Relaxed structures from a DFT study of Ni on Ti's site in SrTiO3 (Pm-3m)

They can include metastable forms and reference structures, such as a clean host or a free molecule. Learned potentials proposed many of the starting structures, and made any amorphous part.

A periodic cell (NiO36Sr12Ti11, charge -2, atomic moments summing to 2 μB), relaxed in r2SCAN:
60
Lattice="3.9067 7.8133 3.9067 3.9067 3.9067 -7.8133 -3.9067 7.8133 -3.9067" pbc="T T T"
O 1.965 9.751 -7.807
Sr 0.024 11.739 -7.847
Sr 3.877 11.747 -7.84
Sr 3.879 15.596 -7.838
O 1.942 13.667 -7.748
O -0.014 5.874 -5.856
Ti 1.99 5.861 -5.855
O 3.841 5.859 -5.86
O 1.945 7.824 -5.855
O 5.859 7.883 -5.853
Ti 5.865 9.738 -5.853
O 0.01 9.77 -5.886
Ti 1.954 9.764 -5.864
O 3.899 9.792 -5.863
Ti 1.945 13.665 -5.899
O 3.906 13.667 -5.851
Ti 5.857 13.673 -5.86
O 5.856 15.609 -5.86
O 3.9 17.564 -5.858
Ti -1.949 9.768 -5.82
O 1.941 11.713 -5.84
O 1.947 15.629 -5.843
O -1.944 9.774 -3.971
O 1.938 5.872 -3.898
Sr -3.882 7.835 -3.881
Sr -0.036 7.832 -3.884
Sr 3.938 7.785 -3.933
O 1.968 9.756 -3.916
O 5.863 9.791 -3.899
Sr -0.029 11.69 -3.875
Sr 3.912 11.719 -3.905
O 1.955 13.669 -3.893
O 5.844 13.675 -3.908
Sr 3.906 15.62 -3.912
O 1.966 3.918 -1.973
O 0.008 5.837 -1.951
Ti -1.962 5.886 -1.961
Ti 1.949 5.856 -1.951
O -1.953 7.744 -1.96
O 1.963 7.807 -1.958
Ni -1.954 9.766 -1.953
O 0.065 9.769 -1.955
Ti 1.915 9.757 -1.96
O 3.92 9.757 -1.958
O 1.974 11.722 -1.967
O 0.007 13.691 -1.956
Ti 1.969 13.67 -1.969
O 1.956 15.63 -1.97
O 3.898 5.858 -1.927
Ti 5.843 9.762 -1.937
O 5.839 11.723 -1.943
Sr 0.026 3.872 0.027
O 1.942 5.878 -0.006
Sr 3.904 7.813 0.005
O 1.968 9.766 -0.001
O 5.858 9.776 -0.013
Sr 3.898 11.714 -0.003
O 1.949 13.65 -0.008
O 3.907 9.775 1.942
O 1.96 7.834 1.953

A periodic cell (NiO36Sr12Ti11), relaxed in r2SCAN:
60
Lattice="3.9067 7.8133 3.9067 3.9067 3.9067 -7.8133 -3.9067 7.8133 -3.9067" pbc="T T T"
O 0.01 9.746 -9.713
O 1.943 11.774 -9.75
Sr 0.026 11.753 -7.861
O 1.924 13.697 -7.857
O 2.007 9.771 -7.811
O 1.993 3.902 -5.852
Ti 1.955 5.867 -5.868
O 3.963 5.868 -5.884
O -1.901 7.81 -5.861
O 1.948 7.812 -5.854
Ti -1.962 9.773 -5.863
O 0.011 9.805 -5.887
Ti 1.946 9.769 -5.867
O 2.014 11.728 -5.879
Ti 1.942 13.666 -5.875
O 3.922 13.724 -5.897
O 0.033 5.825 -5.823
O 3.919 9.729 -5.803
O 5.834 11.703 -5.844
O 0.011 13.642 -5.828
O 1.927 15.635 -5.844
Sr 3.932 7.779 -3.952
O 1.915 1.958 -3.874
O 2.006 5.854 -3.898
Sr -0.04 7.848 -3.884
Sr -3.876 7.853 -3.876
O -1.909 9.746 -3.852
O 1.915 9.784 -3.904
O 5.913 9.75 -3.894
Sr -0.042 11.688 -3.882
Sr 3.898 11.723 -3.914
O 2.004 13.67 -3.926
O 5.839 13.679 -3.903
Sr 3.896 15.63 -3.91
O -1.896 3.93 -1.954
Ti -1.955 5.864 -1.954
O 0.011 5.911 -1.995
Ti 1.943 5.861 -1.972
Ni -1.945 9.768 -1.952
Ti 1.941 9.761 -1.969
O 3.894 9.81 -1.986
Ti 5.86 9.767 -1.981
O -1.927 11.669 -1.964
O 0.011 13.697 -1.993
Ti 1.934 13.673 -1.951
O 0.004 1.912 -1.907
O 1.919 3.909 -1.922
O 1.988 7.824 -1.944
O -0.039 9.758 -1.923
O 1.936 11.728 -1.942
Sr 0.034 3.868 0.028
O 1.926 5.864 0.008
Sr -0.035 7.846 -0.038
Sr 3.906 7.813 -0.014
O 1.991 9.767 0.005
Sr -0.035 11.688 -0.044
Sr 3.905 11.72 -0.013
O 1.925 13.692 -0.001
Ti 1.937 5.86 1.93
Ti 1.945 9.77 1.941

A periodic cell (NiO36Sr12Ti11, charge -4), relaxed in r2SCAN:
60
Lattice="3.9067 7.8133 3.9067 3.9067 3.9067 -7.8133 -3.9067 7.8133 -3.9067" pbc="T T T"
Ti 1.939 9.78 -9.777
O 1.941 7.806 -9.586
O -0.013 9.756 -9.56
O 1.991 15.726 -9.545
Sr -0.009 11.719 -7.85
O 2.127 9.944 -7.811
Sr 3.864 15.589 -7.842
O 1.696 13.529 -7.723
O -0.007 9.783 -6.078
O 3.821 5.954 -6.024
O 1.916 7.841 -6.037
O 3.891 13.679 -6.039
O 1.942 15.631 -6.009
Ti 1.982 5.831 -5.882
Ti 1.94 9.737 -5.873
Ti 1.945 13.625 -5.891
Ti -1.943 9.741 -5.82
O 1.937 3.917 -5.689
O -0.032 5.91 -5.651
O -1.97 7.826 -5.689
O 3.89 9.783 -5.674
O 1.944 11.711 -5.656
O -0.035 13.663 -5.629
Sr 3.963 7.738 -3.972
O -1.804 10.006 -3.98
O 2.095 6.032 -3.895
Sr -3.882 7.818 -3.897
Sr -0.045 7.786 -3.891
O 1.751 9.6 -3.925
O 6.019 9.977 -3.882
Sr -0.024 11.701 -3.857
Sr 3.914 11.684 -3.915
O 5.634 13.524 -3.9
O 2.104 13.862 -3.885
Sr 3.91 15.607 -3.92
O -1.981 7.736 -2.174
O 1.939 3.928 -2.14
O -0.013 5.846 -2.136
O 3.906 9.781 -2.127
O 1.971 11.732 -2.146
O -0.01 13.72 -2.142
Ti 1.955 5.828 -1.965
Ni -1.929 9.67 -1.984
Ti 1.911 9.723 -1.983
Ti 5.83 9.736 -1.954
Ti 1.968 13.641 -1.967
O -0.023 1.964 -1.763
O 1.935 7.809 -1.789
O 0.064 9.825 -1.721
Sr 0.024 3.853 0.019
O 1.737 5.734 0.005
Sr -0.021 7.841 -0.037
Sr 3.903 7.794 -0.001
O 5.648 9.642 -0.012
O 2.131 9.92 0.019
Sr 3.912 11.71 -0.02
O 1.746 13.48 -0.004
O 1.938 7.851 1.81
Ti 1.942 5.814 1.94
Ti 1.956 9.755 1.923

A periodic cell (NiO36Sr12Ti11, charge -4, atomic moments summing to 3.8 μB), relaxed in r2SCAN:
60
Lattice="3.9067 7.8133 3.9067 3.9067 3.9067 -7.8133 -3.9067 7.8133 -3.9067" pbc="T T T"
O -0.002 9.915 -9.581
Sr 3.945 7.79 -7.768
O 2.139 9.796 -7.818
Sr 0.025 11.759 -7.84
O 1.777 13.627 -7.755
Sr 3.869 15.605 -7.835
O 0.009 9.612 -6.053
O 3.842 5.704 -6.018
O 3.919 13.502 -6.022
Ti 1.979 5.866 -5.857
O 2.114 7.815 -5.913
Ti 1.946 9.765 -5.857
Ti 1.939 13.663 -5.887
O 2.126 15.63 -5.906
O 5.708 7.879 -5.805
Ti -1.937 9.777 -5.836
O 1.792 11.717 -5.8
O 5.678 15.617 -5.818
O -0.015 6.03 -5.674
O 3.915 9.94 -5.691
O -1.78 9.813 -3.967
O 2.112 5.913 -3.896
Sr -3.869 7.833 -3.886
Sr 3.938 7.78 -3.946
Sr -0.031 7.85 -3.864
O 1.794 9.712 -3.917
O 6.048 9.838 -3.905
Sr -0.025 11.679 -3.884
Sr 3.906 11.727 -3.905
O 5.661 13.626 -3.912
O 2.137 13.729 -3.898
Sr 3.908 15.62 -3.924
O -0.011 5.685 -2.125
O 3.919 9.595 -2.135
O -0.002 13.523 -2.14
O 2.111 3.91 -2.014
Ti -1.951 5.875 -1.954
Ti 1.963 5.862 -1.958
O -1.805 7.746 -2.01
Ni -1.954 9.765 -1.954
Ti 1.926 9.76 -1.959
O 2.138 11.724 -2.007
Ti 1.97 13.675 -1.964
O 1.791 7.809 -1.901
Ti 5.843 9.764 -1.943
O 5.673 11.712 -1.901
O 1.781 15.621 -1.907
O -0.016 2.121 -1.789
O 3.898 6.011 -1.758
O 0.062 9.922 -1.796
O 1.765 5.83 0.004
Sr -0.037 7.837 -0.047
Sr 3.905 7.823 0.015
O 5.674 9.709 -0.009
O 2.147 9.812 0.006
Sr 3.906 11.71 -0.004
O 1.761 13.599 -0.001
O 2.131 7.821 1.913
Ti 1.953 5.844 1.952
Ti 1.955 9.768 1.952

A periodic cell (NiO36Sr12Ti11, charge -1, atomic moments summing to 1 μB), relaxed in r2SCAN:
60
Lattice="3.9067 7.8133 3.9067 3.9067 3.9067 -7.8133 -3.9067 7.8133 -3.9067" pbc="T T T"
Sr 0.024 11.734 -11.694
O 1.961 5.851 -7.804
Sr 3.93 7.795 -7.787
O 1.961 9.736 -7.804
Sr 0.023 11.735 -7.842
O 1.942 13.678 -7.839
O 0.025 5.849 -5.856
O 3.954 5.84 -5.859
Ti 1.993 5.86 -5.854
O 5.849 7.883 -5.858
O 0.005 9.748 -5.867
Ti 5.862 9.745 -5.854
Ti 1.955 9.765 -5.865
O 1.925 11.725 -5.87
Ti 1.946 13.668 -5.906
O 3.898 13.674 -5.863
Ti 5.858 13.673 -5.861
O 1.932 15.632 -5.873
O 5.857 15.606 -5.854
O 3.895 17.55 -5.852
O 1.964 3.904 -5.831
O -1.932 7.809 -5.847
O 1.983 7.807 -5.847
Ti -1.949 9.766 -5.815
O 3.895 9.811 -5.848
O 1.971 5.859 -3.902
Sr -0.027 7.829 -3.88
Sr 3.93 7.793 -3.934
O -1.944 9.762 -3.882
O 1.934 9.769 -3.911
O 5.86 9.806 -3.893
Sr -0.026 11.701 -3.881
Sr 3.91 11.718 -3.911
O 1.962 13.688 -3.922
Sr 3.908 15.626 -3.913
O 1.944 17.566 -3.892
O 0.008 1.953 -1.95
O 0.012 5.817 -1.965
Ti -1.958 5.881 -1.96
O -1.943 7.743 -1.956
O 1.924 7.821 -1.966
Ni -1.954 9.766 -1.954
O -0.048 9.786 -1.955
Ti 1.91 9.761 -1.96
O 3.881 9.777 -1.957
O 1.942 11.723 -1.982
O 0.011 13.704 -1.961
Ti 1.962 13.671 -1.968
O 1.982 3.903 -1.944
Ti 1.948 5.856 -1.949
O 3.901 5.88 -1.947
Ti 5.849 9.763 -1.94
O 1.945 5.891 -0.009
Sr -0.026 7.828 -0.027
Sr 3.902 7.81 0.006
O 1.944 9.777 -0.01
Sr -0.027 11.704 -0.027
Sr 3.901 11.718 0.003
O 1.953 13.635 -0.014
O 1.957 7.835 1.947

A periodic cell (NiO36Sr12Ti11, charge -1, atomic moments summing to 2.9 μB), relaxed in r2SCAN:
60
Lattice="3.9067 7.8133 3.9067 3.9067 3.9067 -7.8133 -3.9067 7.8133 -3.9067" pbc="T T T"
O 1.956 5.85 -7.807
Sr 3.925 7.793 -7.791
O 1.965 9.751 -7.805
Sr 0.017 11.738 -7.84
O 1.947 13.671 -7.79
Sr 3.884 15.61 -7.834
O 3.898 5.845 -5.867
O 0.006 5.868 -5.852
Ti 1.968 5.863 -5.852
O 1.965 7.815 -5.855
O 5.846 7.867 -5.853
Ti 5.86 9.741 -5.854
O 0.002 9.751 -5.872
Ti 1.955 9.765 -5.867
Ti 1.945 13.666 -5.883
O 3.902 13.666 -5.859
O 1.947 15.632 -5.858
O 5.852 15.612 -5.851
O 3.901 17.567 -5.852
O 1.938 3.904 -5.84
Ti -1.949 9.769 -5.838
O 3.895 9.802 -5.846
O 1.927 11.717 -5.847
O 1.973 5.868 -3.907
Sr -3.887 7.827 -3.887
Sr -0.027 7.832 -3.888
Sr 3.931 7.792 -3.926
O -1.948 9.769 -3.93
O 1.934 9.759 -3.906
O 5.865 9.797 -3.899
Sr -0.02 11.698 -3.881
Sr 3.91 11.716 -3.908
O 1.961 13.68 -3.907
Sr 3.903 15.629 -3.914
O 0.004 1.961 -1.955
O 1.98 3.91 -1.967
O 0.011 5.825 -1.968
Ti -1.957 5.885 -1.961
O -1.941 7.759 -1.961
O 1.942 7.812 -1.959
Ni -1.955 9.766 -1.954
Ti 1.935 9.759 -1.962
O 3.901 9.759 -1.961
O 1.968 11.723 -1.974
O 0.005 13.685 -1.962
Ti 1.955 13.671 -1.963
O 1.959 15.621 -1.956
Ti 1.949 5.857 -1.948
O 3.904 5.876 -1.941
O 0.008 9.782 -1.947
Ti 5.856 9.764 -1.945
O 1.941 5.876 -0.009
Sr -0.021 7.831 -0.023
Sr 3.908 7.807 0.007
O 1.949 9.777 -0.006
O 5.852 9.761 0
Sr 3.901 11.72 0
O 1.948 13.643 -0.008
O 1.961 7.828 1.944
Ti 1.952 9.767 1.953

A periodic cell (NiO36Sr12Ti11, charge -2, atomic moments summing to 2 μB), relaxed in r2SCAN:
60
Lattice="3.9067 7.8133 3.9067 3.9067 3.9067 -7.8133 -3.9067 7.8133 -3.9067" pbc="T T T"
O -0.007 9.876 -9.662
Sr 0.02 11.728 -7.864
Sr 3.926 7.778 -7.792
O 2.076 9.838 -7.822
O 1.836 13.562 -7.766
O 3.84 5.715 -5.98
O 2.076 7.812 -5.969
O 0.007 9.624 -6.012
O 3.91 13.519 -5.986
O 2.09 15.617 -5.964
Ti 1.999 5.848 -5.874
Ti 1.96 9.759 -5.887
Ti 1.941 13.656 -5.922
O 5.733 7.873 -5.781
Ti -1.946 9.766 -5.837
O 3.9 9.913 -5.774
O 1.802 11.704 -5.76
O 5.722 15.596 -5.786
O -0.016 6 -5.747
Sr 3.93 7.78 -3.95
O -1.837 9.855 -3.993
O 2.05 5.956 -3.915
Sr -3.88 7.822 -3.905
Sr -0.022 7.835 -3.904
O 1.855 9.649 -3.936
O 5.987 9.882 -3.924
Sr -0.02 11.689 -3.893
Sr 3.912 11.709 -3.928
O 5.729 13.569 -3.923
O 2.076 13.756 -3.91
Sr 3.907 15.61 -3.937
O 2.104 3.903 -2.089
O 0.008 5.691 -2.079
O -1.823 7.729 -2.072
O 3.924 9.604 -2.1
O 2.112 11.709 -2.072
O 0.007 13.543 -2.095
Ti -1.964 5.879 -1.987
Ti 1.946 5.85 -1.962
Ni -1.952 9.755 -1.973
Ti 1.914 9.76 -1.978
Ti 5.837 9.753 -1.954
Ti 1.979 13.669 -1.993
O -0.001 2.087 -1.866
O 1.828 7.792 -1.88
O 0.071 9.888 -1.869
O 5.697 11.711 -1.867
O 1.816 15.614 -1.886
O 3.903 5.981 -1.839
Sr -0.028 7.828 -0.053
O 1.832 5.766 -0.029
Sr 3.908 7.809 -0.008
O 5.74 9.662 -0.037
O 2.083 9.848 -0.021
Sr -0.034 11.692 -0.035
Sr 3.9 11.704 -0.016
O 1.828 13.538 -0.022
O 2.095 7.821 1.839
Ti 1.949 9.754 1.936
Ti 1.961 5.816 1.952

A periodic cell (NiO78Sr26Ti25, charge -2, atomic moments summing to 2 μB), relaxed in r2SCAN:
130
Lattice="11.72 3.9067 0 0 11.72 -3.9067 3.9067 0 11.72" pbc="T T T"
O 3.919 9.626 -2.042
Ti 1.945 9.817 -1.957
Ti 5.852 9.767 -1.951
Ti 9.767 9.764 -1.951
O 2.064 11.656 -2.026
O 9.884 11.711 -2.021
O 7.839 13.553 -2.044
Ti 9.745 13.674 -1.955
O 1.834 7.79 -1.899
O 7.818 9.864 -1.857
O 5.767 11.702 -1.885
O 11.722 13.761 -1.864
O 2.035 2.014 -0.061
Sr 0.029 0.03 0.021
Sr 3.88 3.887 0.033
Sr 7.818 3.907 0.002
O 1.856 5.805 -0.006
O 9.66 5.791 0.005
O 5.937 5.935 -0.002
Sr 3.898 7.809 0.003
Sr 7.815 7.807 0.007
Sr 11.747 7.786 0.027
O 5.767 9.69 -0.004
O 2.05 9.822 0.007
O 9.858 9.845 0.004
Sr 3.878 11.747 -0.025
Sr 7.81 11.728 -0.006
Sr 11.727 11.724 -0.003
O 9.689 13.599 0.003
O 5.983 3.912 1.873
O 3.903 5.772 1.864
O 11.656 5.759 1.881
Ti 9.814 5.854 1.939
O 2.072 7.838 1.899
O 9.857 7.833 1.886
Ti 1.957 9.744 1.949
O 7.807 9.671 1.858
O 5.984 11.725 1.868
O 11.723 13.564 1.868
Ni 1.953 1.952 1.953
Ti 5.812 1.96 1.968
O 3.97 2.054 2.026
O 9.643 3.902 2.035
O 1.843 3.97 2.026
Ti 1.96 5.809 1.958
Ti 5.88 5.86 1.955
O 7.787 5.981 2.044
O 5.742 7.823 2.021
Ti 5.858 9.77 1.952
Ti 9.774 9.767 1.951
O 3.909 9.903 2.042
O 11.707 9.908 2.043
O 9.642 11.732 2.031
Ti 9.767 13.675 1.953
O 5.966 2.023 3.903
Sr 3.877 3.877 3.885
Sr 7.807 3.908 3.905
Sr 11.746 3.927 3.873
O 5.749 5.787 3.903
O 9.825 5.942 3.92
O 2.036 5.954 3.924
Sr 3.909 7.805 3.896
Sr 7.823 7.815 3.897
Sr 11.744 7.779 3.879
O 9.678 9.699 3.908
O 5.952 9.834 3.896
Sr 3.906 11.732 3.909
Sr 7.807 11.721 3.91
Sr 11.73 11.718 3.906
O 13.591 13.608 3.917
O 9.867 13.754 3.904
O 1.871 1.892 3.968
O 3.913 1.835 5.794
O 9.894 3.912 5.781
O 7.803 5.734 5.779
Ti 13.668 5.843 5.81
O 5.985 7.808 5.77
O 13.796 7.828 5.816
O 3.912 9.632 5.765
O 11.717 9.641 5.774
O 9.898 11.719 5.781
Ti 5.857 1.954 5.881
O 7.822 2.089 5.942
O 5.727 3.91 5.915
O 13.552 3.909 5.947
Ti 5.857 5.861 5.86
Ti 9.766 5.86 5.853
O 9.634 7.815 5.939
Ti 5.857 9.774 5.86
Ti 9.766 9.767 5.86
Ti 13.675 9.76 5.861
O 7.815 9.894 5.946
O 5.736 11.706 5.904
Ti 9.766 13.674 5.867
Ti 13.675 13.673 5.861
O 11.73 13.8 5.941
O 3.901 5.995 5.957
O 11.705 5.99 5.958
O 13.548 11.726 5.951
O 5.79 1.881 7.791
Sr 3.906 3.896 7.812
Sr 7.807 3.908 7.823
Sr 11.726 3.906 7.803
O 9.666 5.781 7.816
O 5.942 5.926 7.804
O 13.741 5.934 7.836
Sr 3.903 7.824 7.825
Sr 7.803 7.816 7.815
Sr 11.724 7.813 7.81
O 5.777 9.674 7.797
O 13.58 9.699 7.825
O 9.854 9.835 7.812
Sr 11.708 11.718 7.822
Sr 7.788 11.754 7.841
O 9.707 13.592 7.8
O 13.783 13.747 7.817
O 7.827 1.824 9.668
O 5.981 3.906 9.681
O 13.806 3.904 9.711
O 3.904 5.724 9.678
O 11.711 5.725 9.685
Ti 13.675 5.86 9.746
O 9.891 7.802 9.691
Ti 5.864 1.971 9.817
O 3.899 2.073 9.834
O 9.639 3.902 9.846
Ti 5.855 5.884 9.772
Ti 9.765 5.859 9.768
O 7.81 5.969 9.852
O 13.548 7.809 9.854

A periodic cell (NiO78Sr26Ti25), relaxed in r2SCAN:
130
Lattice="11.72 3.9067 0 0 11.72 -3.9067 3.9067 0 11.72" pbc="T T T"
O 1.949 7.835 -1.962
Ti 1.949 9.779 -1.961
O 3.898 9.779 -1.961
Ti 5.855 9.767 -1.963
O 7.809 9.77 -1.96
Ti 9.765 9.762 -1.958
O 5.848 11.723 -1.959
O 9.758 11.722 -1.964
O 1.945 11.77 -1.956
O 7.786 13.677 -1.965
Ti 9.763 13.674 -1.962
O 11.712 13.681 -1.958
Sr 0.028 0.032 0.023
O 1.952 1.949 0.045
Sr 3.871 3.873 0.023
Sr 7.808 3.904 -0.009
O 1.951 5.859 -0.007
O 5.87 5.858 -0.005
O 9.769 5.858 -0.012
Sr 3.903 7.813 -0.009
Sr 7.812 7.813 -0.008
Sr 11.749 7.781 0.024
O 1.948 9.765 -0.008
O 5.854 9.769 -0.007
O 9.764 9.762 -0.009
Sr 3.87 11.748 -0.04
Sr 7.804 11.718 -0.009
Sr 11.714 11.718 -0.008
O 9.747 13.672 -0.011
Ni 1.949 1.952 1.945
Ti 5.839 1.952 1.943
O 1.954 3.853 1.942
O 5.85 3.904 1.949
O 9.768 3.906 1.942
Ti 1.947 5.846 1.944
O 3.906 5.849 1.943
Ti 5.851 5.856 1.945
O 7.832 5.853 1.948
Ti 9.774 5.858 1.946
O 11.768 5.86 1.941
O 1.947 7.789 1.945
O 5.861 7.808 1.947
O 9.77 7.807 1.943
Ti 1.948 9.768 1.944
O 3.899 9.751 1.948
Ti 5.852 9.768 1.942
O 7.809 9.762 1.944
Ti 9.763 9.764 1.946
O 11.72 9.751 1.945
O 1.95 11.715 1.933
O 9.767 11.716 1.942
Ti 9.765 13.675 1.942
O 11.717 13.664 1.941
O 3.851 1.95 1.951
O 5.852 11.72 1.958
O 7.805 13.667 1.954
O 1.947 1.954 3.848
O 5.85 1.952 3.902
Sr 3.87 3.874 3.868
Sr 7.808 3.905 3.899
Sr 11.745 3.937 3.866
O 1.953 5.847 3.895
O 5.863 5.858 3.898
O 9.779 5.857 3.895
Sr 3.902 7.808 3.9
Sr 7.814 7.812 3.9
Sr 11.746 7.78 3.866
O 5.854 9.766 3.9
O 9.761 9.766 3.897
Sr 3.901 11.718 3.9
Sr 7.81 11.717 3.903
Sr 11.714 11.713 3.9
O 9.761 13.671 3.899
O 13.663 13.67 3.894
O 3.902 1.95 5.843
Ti 5.852 1.952 5.847
Ti 5.852 5.855 5.849
O 7.811 5.856 5.846
O 11.721 5.855 5.849
Ti 13.669 5.859 5.835
O 13.669 7.808 5.843
Ti 13.668 9.763 5.85
O 13.669 11.719 5.845
O 5.857 3.902 5.862
O 9.764 3.904 5.852
O 3.904 5.858 5.85
Ti 9.764 5.859 5.85
O 5.855 7.811 5.86
O 9.763 7.81 5.852
O 3.901 9.765 5.853
Ti 5.856 9.766 5.854
O 7.807 9.764 5.853
Ti 9.762 9.765 5.851
O 11.717 9.766 5.851
O 5.856 11.722 5.862
O 9.762 11.72 5.852
Ti 9.761 13.671 5.853
O 11.714 13.673 5.858
Ti 13.672 13.675 5.855
O 5.844 1.955 7.829
Sr 3.901 3.905 7.802
Sr 7.809 3.906 7.808
Sr 11.715 3.904 7.802
O 5.861 5.859 7.81
O 9.763 5.859 7.805
O 13.68 5.855 7.782
Sr 3.901 7.815 7.803
Sr 7.81 7.817 7.804
Sr 11.715 7.812 7.8
O 5.852 9.777 7.81
O 9.764 9.764 7.806
O 13.671 9.763 7.804
Sr 7.777 11.749 7.836
Sr 11.711 11.718 7.804
O 13.663 13.672 7.806
O 13.668 3.908 9.748
O 13.672 7.81 9.748
O 3.903 1.954 9.769
Ti 5.855 1.952 9.77
O 7.804 1.955 9.763
O 5.854 3.909 9.773
O 9.76 3.906 9.758
O 3.906 5.871 9.757
Ti 5.856 5.856 9.76
O 7.808 5.867 9.763
Ti 9.759 5.855 9.761
O 11.72 5.862 9.751
Ti 13.671 5.858 9.76
O 9.758 7.814 9.762
O 9.747 1.953 11.716

A periodic cell (NiO78Sr26Ti25, charge -1, atomic moments summing to 1 μB), relaxed in r2SCAN:
130
Lattice="11.72 3.9067 0 0 11.72 -3.9067 3.9067 0 11.72" pbc="T T T"
O 1.948 7.791 -1.972
O 3.914 9.725 -1.955
Ti 1.949 9.798 -1.954
Ti 5.852 9.759 -1.953
O 7.809 9.766 -1.953
Ti 9.766 9.761 -1.952
O 1.952 11.647 -1.959
O 5.839 11.718 -1.955
O 9.744 11.716 -1.953
O 11.703 13.637 -1.954
O 7.786 13.673 -1.952
Ti 9.762 13.669 -1.953
Sr 0.032 0.029 0.032
O 1.949 1.953 0.019
O 5.846 1.951 0.003
Sr 3.87 3.881 0.033
Sr 7.814 3.906 0.005
O 1.954 5.891 -0.005
O 5.873 5.858 0.001
O 9.779 5.862 0
Sr 3.896 7.813 0
Sr 7.822 7.81 0.002
Sr 11.757 7.787 0.032
O 1.95 9.734 0.006
O 5.861 9.768 0
O 9.763 9.764 0
Sr 3.868 11.744 -0.032
Sr 7.802 11.722 -0.002
Sr 11.728 11.72 0
O 9.753 13.674 -0.002
Ti 9.805 5.859 1.949
Ti 1.954 9.749 1.95
Ti 9.768 13.679 1.95
Ni 1.952 1.952 1.954
O 3.861 1.954 1.952
Ti 5.82 1.953 1.957
O 5.85 3.908 1.951
O 9.774 3.904 1.956
O 1.953 3.978 1.959
Ti 1.955 5.827 1.954
O 3.922 5.895 1.953
Ti 5.863 5.863 1.953
O 7.838 5.859 1.953
O 11.764 5.857 1.955
O 1.957 7.834 1.972
O 5.881 7.817 1.953
O 9.786 7.814 1.955
O 3.911 9.772 1.955
Ti 5.859 9.771 1.951
O 7.815 9.767 1.953
Ti 9.772 9.773 1.953
O 11.711 9.807 1.955
O 5.869 11.724 1.956
O 9.75 11.727 1.952
O 11.713 13.678 1.952
O 1.955 1.95 3.888
O 5.846 1.951 3.907
Sr 3.873 3.877 3.875
Sr 7.81 3.906 3.901
Sr 11.754 3.931 3.874
O 5.87 5.853 3.901
O 9.78 5.861 3.904
Sr 3.902 7.814 3.901
Sr 7.821 7.813 3.901
Sr 11.756 7.786 3.873
O 5.859 9.77 3.904
O 9.764 9.769 3.907
O 13.674 9.797 3.919
Sr 3.903 11.723 3.906
Sr 7.807 11.723 3.913
Sr 11.727 11.72 3.902
O 9.762 13.675 3.908
O 13.668 13.683 3.915
Ti 13.674 5.854 5.816
O 5.86 7.806 5.84
O 1.953 0.001 5.852
O 3.908 1.953 5.865
Ti 5.855 1.955 5.869
O 7.809 1.964 5.862
O 5.857 3.904 5.856
O 9.762 3.909 5.86
O 3.907 5.862 5.858
Ti 5.856 5.855 5.857
O 7.816 5.858 5.854
Ti 9.769 5.859 5.856
O 11.719 5.861 5.862
O 9.763 7.812 5.861
O 13.672 7.816 5.854
O 3.905 9.763 5.862
Ti 5.858 9.765 5.863
O 7.813 9.764 5.858
Ti 9.766 9.766 5.86
O 11.719 9.769 5.862
Ti 13.673 9.767 5.857
O 5.859 11.717 5.866
O 9.768 11.72 5.859
O 13.672 11.726 5.879
Ti 9.763 13.673 5.864
O 11.716 13.673 5.866
Ti 13.675 13.677 5.863
O 5.857 1.953 7.825
Sr 3.908 3.903 7.815
Sr 7.803 3.906 7.823
Sr 11.729 3.906 7.804
O 5.865 5.85 7.805
O 9.769 5.857 7.812
O 13.675 5.858 7.802
Sr 3.91 7.812 7.819
Sr 7.804 7.811 7.817
Sr 11.725 7.809 7.806
O 5.857 9.734 7.801
O 9.767 9.764 7.813
O 13.672 9.762 7.816
Sr 7.776 11.745 7.846
Sr 11.71 11.719 7.819
O 13.661 13.679 7.819
O 3.904 1.952 9.761
Ti 5.858 1.958 9.811
O 7.812 1.951 9.765
O 5.858 3.904 9.776
O 9.769 3.903 9.766
O 13.674 3.908 9.771
O 11.722 5.848 9.764
Ti 5.858 5.876 9.771
O 7.818 5.853 9.768
Ti 9.764 5.853 9.77
Ti 13.676 5.857 9.757
O 9.781 7.805 9.768
O 13.662 7.808 9.764
O 15.62 9.76 9.765
